Relaxed structures: Cd7HgSe6Te2

One point defect at a time was put into Cd7HgSe6Te2: Se vacancy (site 4 of 4); Te-on-Cd antisite (site 4 of 4). The perfect cell has 32 atoms. Its lattice was held, and the atoms relaxed.

A neutral Se vacancy (site 4 of 4) in Cd7HgSe6Te2 (Amm2), 32-atom cell, relaxed in PBEsol:
31
Lattice="8.7682 0 0 4.3841 -8.7602 -6.1712 -4.3841 8.7602 -6.1712" pbc="T T T"
Se 4.507 -0.001 -10.888
Cd 7.008 -0.001 -9.83
Cd 6.563 -4.452 -9.055
Cd 10.953 -4.43 -9.14
Cd -2.205 4.449 -9.055
Cd 2.185 4.427 -9.14
Cd 2.833 -0.001 -8.942
Se 6.621 -2.028 -7.915
Se 6.622 2.025 -7.915
Se 2.226 -2.18 -7.688
Se 2.226 2.177 -7.688
Se 6.348 -6.685 -7.587
Se -2.42 6.682 -7.587
Cd 8.639 -6.63 -6.283
Cd 4.497 -2.191 -6.255
Cd 8.702 -2.052 -6.28
Cd -0.066 2.049 -6.28
Cd 4.498 2.188 -6.255
Cd -0.129 6.627 -6.282
Cd 4.144 -7.21 -5.917
Cd 4.145 7.205 -5.919
Te 4.356 -4.549 -4.67
Te 8.771 -4.341 -4.666
Se 4.367 -0.002 -4.713
Te 0.002 4.338 -4.666
Te 4.356 4.545 -4.669
Se 8.757 -0.001 -4.641
Hg 2.229 -0.001 -3.104
Hg 6.533 -0.001 -3.145
Se 6.517 -2.117 -1.502
Se 6.517 2.114 -1.502

A neutral Te-on-Cd antisite (site 4 of 4) in Cd7HgSe6Te2 (Amm2), 32-atom cell, relaxed in PBEsol:
32
Lattice="8.7682 0 0 4.3841 -8.7602 -6.1712 -4.3841 8.7602 -6.1712" pbc="T T T"
Se 4.56 -0.007 -10.896
Se 8.565 -0.007 -10.896
Te 2.178 0.766 -9.762
Cd 6.563 -4.379 -9.076
Cd 6.563 -0.123 -9.137
Cd 6.563 4.355 -9.067
Cd 2.178 -4.288 -9.004
Cd 2.178 4.541 -9.03
Se 2.178 -2.064 -7.741
Se 6.563 2.083 -7.686
Se 6.563 -2.213 -7.581
Se 2.178 2.35 -7.545
Cd 4.321 -6.638 -6.275
Cd 8.804 -6.638 -6.275
Cd 4.249 -2.239 -6.225
Cd 8.876 -2.239 -6.225
Cd -0.04 6.565 -6.215
Cd 4.397 6.565 -6.215
Cd -0.078 2.023 -6.137
Cd 4.435 2.023 -6.137
Te 4.389 -4.451 -4.554
Te 8.736 -4.451 -4.554
Se 4.356 -0.105 -4.64
Se 8.769 -0.105 -4.64
Te -0.03 4.333 -4.587
Te 4.387 4.333 -4.587
Hg 6.563 0.023 -3.191
Hg 2.178 0.036 -3.133
Se 6.563 2.155 -1.614
Se 2.178 -2.144 -1.53
Se 6.563 -2.023 -1.466
Se 2.178 2.125 -1.508
